Relaxed structures: SnO2

Films of SnO2 with (0001) faces were cut to different thicknesses. Each has the bulk's composition, and bare surfaces. The in-plane lattice was held at the bulk's, and all atoms relaxed.

The (0001) surface of SnO2 (P3221), 6.4 Å film, relaxed in PBE (GPAW):
9
Lattice="5.4658 0 0 -2.7329 4.7335 0 0 0 18.3089" pbc="T T F"
O 1.886 3.929 7.656
O 1.821 0.516 8.028
O -0.777 1.871 8.237
Sn 3.501 3.359 8.627
Sn 3.536 0 9.154
Sn 0.768 1.375 9.682
O 1.956 2.862 10.072
O -0.912 4.217 10.281
O 4.619 0.805 10.652
